Trigonal LaAgZn2 from first principles

This crystal was modelled from LaPtZn2 (R3m) by replacing Pt by Ag.

r2SCAN: meta-GGA DFT (our DFT code), gave the structure
PBEsol: plane-wave DFT (our DFT code), relaxed for itself

Computing times, on virtual CPUs of a shared AMD EPYC server
Method | k-points | One run
r2SCAN (our DFT code) | 10×10×10 | 55 s on 1 CPU
PBEsol (our DFT code) | 10×10×10 | 35 s on 1 CPU
rMS-RPBEl (VASP) | 10×10×10 | not given
rSCAN (GPAW) | 10×10×10 | not given
HSE06 (our DFT code) | 8×8×8 | 52 s on 4 CPUs
HSE12s (our DFT code) | 8×8×8 | 60 s on 4 CPUs
One run is the wall time to compute the 4-atom cell from scratch, at fixed geometry with those k-points, plus any analysis of its bands, orbitals and charges, which differs between methods.

The plasma energy is the unscreened one, from the bands' slopes on the Fermi surface, which was sampled on a fine grid of its own, and not on the k-mesh. It is not the plasmon's energy, which is shifted by transitions between bands. Among metals that have been measured, Drude fits to optical data mostly come within 10% of such values for simple and noble metals. They are up to about 40% lower for transition metals and their compounds, and lower still for strongly correlated ones. The mean over directions is a root mean square, and can be far from the value in any one direction: here the values in the basal plane and along c differ by a factor of up to 1.9. The resistivity is only the part that phonons cause in a perfect, ordered crystal, by the Boltzmann equation with harmonic phonons and no thermal expansion. In tests, half of 74 compounds measured 1.1 to 2 times r2SCAN's value, or 1.2 to 2.1 times PBEsol's, in part from their defects. A quarter measured more, carbides often several times as much, and a few about a third less than was computed. With a mean free path under about 3 nm a real metal's resistivity begins to saturate. That is left out, and may be why PBEsol puts titanium's and vanadium's about 25% high. Vanadium's is 60% high in r2SCAN, which makes its coupling too strong. The mean over directions is the inverse of the mean conductivity, and is near a polycrystal's value.

The crystal is trigonal (R3m). Its primitive cell in JSON:
{"lattice_angstrom": [[-4.4397, 0.0, 0.0], [2.2198, -3.8449, 0.0], [2.2198, 1.2816, 5.1337]], "species": ["Zn", "Zn", "La", "Ag"], "fractional": [[0.017, 0.5085, 0.5255], [0.3937, 0.1968, 0.5905], [0.9776, 0.9888, 0.9663], [0.5678, 0.7839, 0.3517]]}

At 0 K, r2SCAN finds no imaginary vibration in a supercell of 256 atoms.

Method | Formation energy (eV/atom) | Volume per atom (Å³) | Resistivity from phonons at 300 K (mean over directions), in μΩ cm | Drude plasma energy (mean over directions), in eV
r2SCAN | −0.254 | 21.91 | 69.3 | 4.49
PBEsol | −0.224 | 21.06 | 57.9 | 4.30

It has no band gap in r2SCAN. It has none in HSE06 or HSE12s either.